NaPdNi2Sb2 (Cmmm)

The starting structure is that of NaPd3Si2 (Imm2), with the Pd on one of its sites replaced by Ni, and Si replaced by Sb.

Method
VASP relaxed the atoms and the lattice in PBE, with PBE PAW potentials (Na_pv, Ni_pv, Pd, Sb), a 520 eV cutoff, Gaussian smearing of 0.1 eV and 6×6×6 k-points along the computed cell's own vectors. The spins are collinear and spin–orbit coupling is left out, so no moment has an orbital part. An atom's moment is the part within a sphere round it, so the atoms' moments needn't add up to the cell's.

Computing times, on virtual CPUs of a shared server
Method | k-points | Work | Runs | Total CPU time
PBE (VASP) | 6×6×6 | 1 cell of 12 atoms, relaxed | 7 | 4 h
A total includes any relaxation, mostly from another method's geometry, and further runs for band edges, spin states, other properties or references, whose cells and meshes can differ.

The PBE formation energy is against the pure elements, each relaxed by the same method, and has no fitted corrections. In a test on known compounds, such values lay typically 0.05 eV per atom from measured enthalpies, and over 0.18 in one case of ten. It doesn't show whether the crystal is stable against other compounds.

Results
Property | Method and value
Net spin moment of the 12-atom cell | PBE gives 0.00 μB
Formation energy | PBE gives −0.177 eV/atom
Volume | PBE gives 19.16 Å³ per atom

In PBE the state given has no atom with a moment of 0.1 μB or more, and no gap or one of under 0.1 eV. Its spins started with sizes of 1.5 μB on Ni. The crystal was first relaxed from a start with parallel spins, and two other patterns of signs were then tried at that geometry. Both ended with much the same moments as the first. An order that wasn't tried may lie lower. The relaxation kept the symmetry of the atoms and their starting spins. Any distortions of under 0.02 Å were then averaged out. The crystal started in the space group Imm2 and ended in Cmmm.

Structure
The crystal is orthorhombic (Cmmm). Its 12-atom cell in fractional coordinates:
a, b, c = 7.108, 7.108, 7.108 Å; α, β, γ = 110.47°, 87.17°, 134.4°
Na 0.0012 0.0012 0
Na 0.0012 0.5012 0.5
Ni 0.0012 0.0012 0.5
Ni 0.0012 0.5012 0
Ni 0.5012 0.5012 0.5
Ni 0.5012 0.0012 0
Pd 0.5012 0.7512 0.25
Pd 0.5012 0.2512 0.75
Sb 0.3256 0.0012 0.3243
Sb 0.3256 0.5012 0.8243
Sb 0.6769 0.0012 0.6757
Sb 0.6769 0.5012 0.1757

Spin moments in μB, in the same order of atoms:
PBE: 0.00 0.00 0.00 0.00 0.00 0.00 0.00 0.00 0.00 0.00 0.00 0.00